Crystal record: Cd2HgZnS2Se2 (Aem2)

Cd2HgZnS2Se2 was derived from Cd3ZnS2Se2 (Pmm2; itself made from CdSe by substitution) by replacing 33.3% of the Cd by Hg in an ordered pattern.

We optimised the atoms and lattice with plane-wave r2SCAN in VASP, keeping the symmetry. We then ran the hybrid PBE0 (VASP) on the result. For comparison we relaxed it with PBEsol (VASP).

Computing times, on virtual CPUs of a shared Intel Xeon server
Method | k-points | One run
r2SCAN (VASP) | 4×4×3 | not given
r2SCAN (GPAW) | 4×4×3 | 7 min on 8 CPUs
PBEsol (VASP) | 4×4×3 | not given
PBE0 (VASP) | 2×2×2 | not given
One run is the wall time to compute the 16-atom cell from scratch, at fixed geometry with those k-points, plus any analysis of its bands, orbitals and charges, which differs between methods.

Spin-orbit coupling is left out of the properties listed below, though the crystal holds Hg. The formation energy's elemental references include the S8 molecule.

data_Cd2HgZnS2Se2
_symmetry_space_group_name_H-M 'Aem2'
_symmetry_Int_Tables_number 39
_cell_length_a 8.382
_cell_length_b 8.27
_cell_length_c 11.842
_cell_angle_alpha 90
_cell_angle_beta 90
_cell_angle_gamma 90
loop_
_atom_site_label
_atom_site_fract_x
_atom_site_fract_y
_atom_site_fract_z
S1 0.0004 0.25 0.8698
S2 0.5021 0.25 0.3926
Zn1 0.5 0 0.4953
Se1 0.7362 0.0026 0.1171
Cd1 0 0 0.4946
Hg1 0.2627 0.25 0.2558
Cd2 0.7405 0.25 0.2579

Property | Method and value
Band gap (eV) | r2SCAN gives 0.84, PBE0 gives 2.09, PBEsol gives 0.36
Formation energy (eV/atom) | r2SCAN gives −0.649, PBEsol gives −0.507
Volume per atom (Å³) | r2SCAN gives 25.65, PBEsol gives 25.08
Harmonic-mean electron mass (m_e) | r2SCAN gives 0.096, PBEsol gives 0.051
Harmonic-mean hole mass (m_e) | r2SCAN gives 0.23, PBEsol gives 0.13

In r2SCAN the gap is direct in this ordered cell; the valence edge is mainly Se p and S p; the conduction edge is mainly Cd s, S s and Hg s.

At 0 K, the machine-learned potential PET-OMAD-S finds no imaginary vibration at the zone centre.